Relaxed structures: CaMgLaAg

One point defect at a time was put into CaMgLaAg: Ca vacancy; La vacancy. The perfect cell has 32 atoms. Its lattice was held, and the atoms relaxed.

CaMgLaAg (P4mm), relaxed in PBEsol (our DFT code):
{"group": "P4mm", "cell": {"a": 3.775, "c": 7.726}, "sites": [["Ag", "1b", 0.5, 0.5, 0.7712], ["Ca", "1a", 0, 0, 0.9968], ["La", "1a", 0, 0, 0.5364], ["Mg", "1b", 0.5, 0.5, 0.2626]]}

CaMgLaAg (P4mm), relaxed in SOGGA11 (VASP):
{"group": "P4mm", "cell": {"a": 3.928, "c": 7.976}, "sites": [["Ag", "1b", 0.5, 0.5, 0.7486], ["Ca", "1a", 0, 0, 0.0014], ["La", "1a", 0, 0, 0.5349], ["Mg", "1b", 0.5, 0.5, 0.2822]]}

A neutral Ca vacancy in CaMgLaAg (P4mm), 32-atom cell, relaxed in PBEsol (our DFT code):
{"group": "I4mm", "cell": {"a": 10.678, "c": 15.452}, "sites": [["Ag", "8d", 0, 0.2694, 0.8812], ["Ag", "8d", 0, 0.2857, 0.3849], ["Ca", "2a", 0, 0, 0.9833], ["Ca", "4b", 0, 0.5, 0.0128], ["Ca", "8c", 0.245, 0.245, 0.9958], ["La", "2a", 0, 0, 0.3535], ["La", "2a", 0, 0, 0.7684], ["La", "4b", 0, 0.5, 0.2538], ["La", "8c", 0.2444, 0.2444, 0.7648], ["Mg", "8d", 0, 0.2147, 0.1429], ["Mg", "8d", 0, 0.2148, 0.6132]]}

A neutral La vacancy in CaMgLaAg (P4mm), 32-atom cell, relaxed in PBEsol (our DFT code):
{"group": "I4mm", "cell": {"a": 10.678, "c": 15.452}, "sites": [["Ag", "8d", 0, 0.2686, 0.886], ["Ag", "8d", 0, 0.286, 0.3906], ["Ca", "2a", 0, 0, 0.3918], ["Ca", "2a", 0, 0, 0.9885], ["Ca", "4b", 0, 0.5, 0.0165], ["Ca", "8c", 0.2453, 0.2453, 0.0038], ["La", "2a", 0, 0, 0.774], ["La", "4b", 0, 0.5, 0.2575], ["La", "8c", 0.2466, 0.2466, 0.7738], ["Mg", "8d", 0, 0.2158, 0.1476], ["Mg", "8d", 0, 0.2179, 0.6227]]}

A neutral La vacancy in CaMgLaAg (P4mm), 32-atom cell, relaxed in r2SCAN (our DFT code):
{"group": "I4mm", "cell": {"a": 10.844, "c": 15.647}, "sites": [["Ag", "8d", 0, 0.2651, 0.8843], ["Ag", "8d", 0, 0.2826, 0.3912], ["Ca", "2a", 0, 0, 0.4237], ["Ca", "2a", 0, 0, 0.9873], ["Ca", "4b", 0, 0.5, 0.0134], ["Ca", "8c", 0.2445, 0.2445, 0.0041], ["La", "2a", 0, 0, 0.7715], ["La", "4b", 0, 0.5, 0.2571], ["La", "8c", 0.2489, 0.2489, 0.773], ["Mg", "8d", 0, 0.2152, 0.1447], ["Mg", "8d", 0, 0.2184, 0.6219]]}
